Relaxed structures: TiSSe

A uniaxial stress strained TiSSe along [010]. Positive strain is tensile. Indices refer to the conventional cell of the ordered crystal (I212121). On the tetragonal axes of the simpler crystal in which S and Se aren't told apart, [010] is of the type <100>. The atoms and the rest of the lattice relaxed, so that the only stress is the imposed one.

TiSSe (I212121), relaxed in PBEsol (VASP):
{"group": "I2_12_12_1", "cell": {"a": 5.472, "b": 5.506, "c": 10.162}, "sites": [["S", "4b", 0.25, 0.4913, 0.5], ["Se", "4a", 0.2387, 0, 0.75], ["Ti", "4c", 0, 0.25, 0.3803]]}

TiSSe (I212121), relaxed in LDA (GPAW):
{"group": "I2_12_12_1", "cell": {"a": 5.304, "b": 5.339, "c": 10.087}, "sites": [["S", "4a", 0.2455, 0.5, 0.75], ["Se", "4b", 0.25, 0.0214, 0], ["Ti", "4c", 0, 0.25, 0.3693]]}

TiSSe (I212121), -1% uniaxial strain along [010], relaxed in PBEsol (VASP):
{"group": "I2_12_12_1", "cell": {"a": 5.449, "b": 5.47, "c": 10.199}, "sites": [["S", "4a", 0.2438, 0.5, 0.25], ["Se", "4b", 0.25, 0.0123, 0], ["Ti", "4c", 0, 0.25, 0.3693]]}

TiSSe (I212121), -1% uniaxial strain along [010], relaxed in r2SCAN (VASP):
{"group": "I2_12_12_1", "cell": {"a": 5.638, "b": 5.664, "c": 10.33}, "sites": [["S", "4b", 0.25, 0.477, 0.5], ["Se", "4a", 0.2458, 0, 0.25], ["Ti", "4c", 0, 0.25, 0.3804]]}

TiSSe (I212121), +1% uniaxial strain along [010], relaxed in PBEsol (VASP):
{"group": "I2_12_12_1", "cell": {"a": 5.476, "b": 5.559, "c": 10.123}, "sites": [["S", "4b", 0.25, 0.4889, 0.5], ["Se", "4a", 0.2397, 0, 0.75], ["Ti", "4c", 0, 0.25, 0.38]]}

TiSSe (I212121), +1% uniaxial strain along [010], relaxed in r2SCAN (VASP):
{"group": "I2_12_12_1", "cell": {"a": 5.651, "b": 5.779, "c": 10.248}, "sites": [["S", "4b", 0.25, 0.4722, 0.5], ["Se", "4a", 0.2433, 0, 0.25], ["Ti", "4c", 0, 0.25, 0.3797]]}

TiSSe (I212121), +2% uniaxial strain along [010], relaxed in PBEsol (VASP):
{"group": "I2_12_12_1", "cell": {"a": 5.48, "b": 5.614, "c": 10.086}, "sites": [["S", "4b", 0.25, 0.4864, 0.5], ["Se", "4a", 0.2408, 0, 0.75], ["Ti", "4c", 0, 0.25, 0.3797]]}

TiSSe (I212121), +2% uniaxial strain along [010], relaxed in LDA (GPAW):
{"group": "I2_12_12_1", "cell": {"a": 5.336, "b": 5.41, "c": 10.006}, "sites": [["S", "4b", 0.25, 0.5, 0], ["Se", "4a", 0.2299, 0, 0.75], ["Ti", "4c", 0, 0.25, 0.3801]]}

TiSSe (I212121), +2% uniaxial strain along [010], relaxed in r2SCAN (VASP):
{"group": "I2_12_12_1", "cell": {"a": 5.658, "b": 5.836, "c": 10.207}, "sites": [["S", "4b", 0.25, 0.4697, 0.5], ["Se", "4a", 0.2421, 0, 0.25], ["Ti", "4c", 0, 0.25, 0.3794]]}

TiSSe (I212121), +2% uniaxial strain along [010], other dimensions held, relaxed in PBEsol (VASP):
{"group": "I2_12_12_1", "cell": {"a": 5.473, "b": 5.614, "c": 10.161}, "sites": [["S", "4b", 0.25, 0.4853, 0.5], ["Se", "4a", 0.2418, 0, 0.75], ["Ti", "4c", 0, 0.25, 0.3796]]}

TiSSe (I212121), +2% uniaxial strain along [010], other dimensions held, relaxed in r2SCAN (VASP):
{"group": "I2_12_12_1", "cell": {"a": 5.645, "b": 5.836, "c": 10.288}, "sites": [["S", "4b", 0.25, 0.4686, 0.5], ["Se", "4a", 0.2414, 0, 0.25], ["Ti", "4c", 0, 0.25, 0.3792]]}
